Relaxed structures: HfNb2CN2

In HfNb2CN2, one Hf atom in 4 was replaced by Na or Zr. All runs used one cell of 24 atoms, in which the atoms and the lattice relaxed.

Na substituting for Hf in HfNb2CN2 (P-3m1), 1 in 4, relaxed in PBEsol (Quantum ESPRESSO):
{"group": "P-3m1", "cell": {"a": 6.287, "c": 7.684}, "sites": [["C", "1a", 0, 0, 0], ["C", "3e", 0, 0.5, 0], ["Hf", "3f", 0, 0.5, 0.5], ["N", "2d", "1/3", "2/3", 0.6643], ["N", "6i", 0.1731, 0.3462, 0.33], ["Na", "1b", 0, 0, 0.5], ["Nb", "2d", "1/3", "2/3", 0.1499], ["Nb", "6i", 0.1656, 0.3311, 0.84]]}
